Ir2Rh2Zn2AlIn (P-42m)

Ir2Rh2Zn2AlIn was built from IrRhZnAl (F-43m) by rearranging the Al and Zn atoms into a pattern of space group P-43m, then replacing 50% of the Al by In in an ordered pattern.

Method
We optimised the atoms and lattice with plane-wave r2SCAN, keeping the symmetry. For comparison we relaxed it with the hybrid HSE06 and PBEsol.

Computing times, on virtual CPUs of a shared Intel Xeon server
Method | k-points | One run
r2SCAN | 5×5×5 | 3.8 min on 2 CPUs
PBEsol | 5×5×5 | 5.6 min on 1 CPU
r2SCAN+SOC | 5×5×5 | 11 min on 2 CPUs
HSE06 | 5×5×5 | 8.8 min on 16 CPUs
One run is the wall time to compute the 16-atom cell from scratch, at fixed geometry with those k-points, plus any analysis of its bands, orbitals and charges, which differs between methods.

HSE06 tends to make a metal's bands too wide and its moments too large, so a GGA is often nearer to measurement. The density of states is a broadened average over interpolated bands, and can be 20% or more from the value at the Fermi level itself.

Structure
Tetragonal, P-42m (No. 111), with a = 6.104 Å, c = 6.100 Å
In 2f (0, 1/2, 1/2)
Al 1d (1/2, 1/2, 0), 1b (1/2, 1/2, 1/2)
Zn 1a (0, 0, 0), 2e (0, 1/2, 0), 1c (0, 0, 1/2)
Rh 4n (0.252, 0.748, 0.240)
Ir 4n (0.255, 0.255, 0.239)

Stability
At 0 K, PBEsol finds no imaginary vibration at the zone centre. Its r2SCAN energy of mixing from IrRhZnAl and IrRhZnIn in the P-43m structure is +28 meV/atom.

Properties
Property | r2SCAN | HSE06 | PBEsol
Formation energy (eV/atom) | −0.527 | −0.644 | −0.446
Volume per atom (Å³) | 14.21 | 14.19 | 14.06
Bulk modulus (GPa) | 209 | n/a | 212
Density of states within 0.4 eV of E_F (states/eV per atom) | 0.30 | 0.24 | 0.34
Shear modulus (GPa) | 98 | n/a | 96
Debye temperature from elasticity (K) | 384 | n/a | 379

It has no band gap in r2SCAN, and the states at the Fermi level are mainly Rh d and Ir d. It has none in HSE06 either. With 7×7×7 k-points in place of 5×5×5, r2SCAN gives a density of states within 0.4 eV of E_F of 0.27 states/eV per atom.